InGa2P2As (I-4m2)

The starting structure is that of GaP (F-43m), with 1/3 of the P replaced by As and 1/3 of the Ga replaced by In in one ordered arrangement.

PBE: plane-wave DFT (VASP), gave the structure
HSE06: hybrid DFT (VASP), at the PBE geometry
PET-OMAD-S: machine-learned potential, relaxed for itself
r2SCAN: meta-GGA DFT (GPAW), at the PBE geometry

Computing times, on virtual CPUs of a shared server
Method | k-points | One run
PBE (VASP) | 6×6×6 | not given
r2SCAN (GPAW) | 6×6×6 | 6 min on 4 CPUs
HSE06 (VASP) | 3×3×3 | not given
PET-OMAD-S | n/a | under 1 s on 1 CPU
One run is the wall time to compute the 6-atom cell from scratch, at fixed geometry with those k-points, plus any analysis of its bands, orbitals and charges, which differs between methods.

The formation energy's elemental references include orthorhombic P.

The crystal is tetragonal (I-4m2). Its primitive cell in fractional coordinates:
a, b, c = 4.052, 4.052, 9.093 Å; α, β, γ = 102.87°, 102.87°, 90°
P 0.0904 0.5904 0.1807
P 0.4096 0.9096 0.8193
Ga 0.8332 0.8332 0.6664
Ga 0.1668 0.1668 0.3336
As 0.75 0.25 0.5
In 0.5 0.5 0

In has 4 P at 2.56 Å; Ga has 2 As at 2.48 and 2 P at 2.42 Å.

Property | Method and value
Band gap (eV) | PBE gives 0.52, HSE06 gives 1.40, r2SCAN gives 0.98
Formation energy (eV/atom) | PBE gives −0.316, PET-OMAD-S gives −0.292
Volume per atom (Å³) | PBE gives 23.62, PET-OMAD-S gives 22.67
Bulk modulus (GPa) | PET-OMAD-S gives 68
Harmonic-mean electron mass (m_e) | PBE gives 0.044
Harmonic-mean hole mass (m_e) | PBE gives 0.10

In PBE the gap is direct; the valence edge is mainly P p and As p; the conduction edge is mainly Ga s and P s.

At 0 K, PET-OMAD-S finds no imaginary vibration in a supercell of 24 atoms.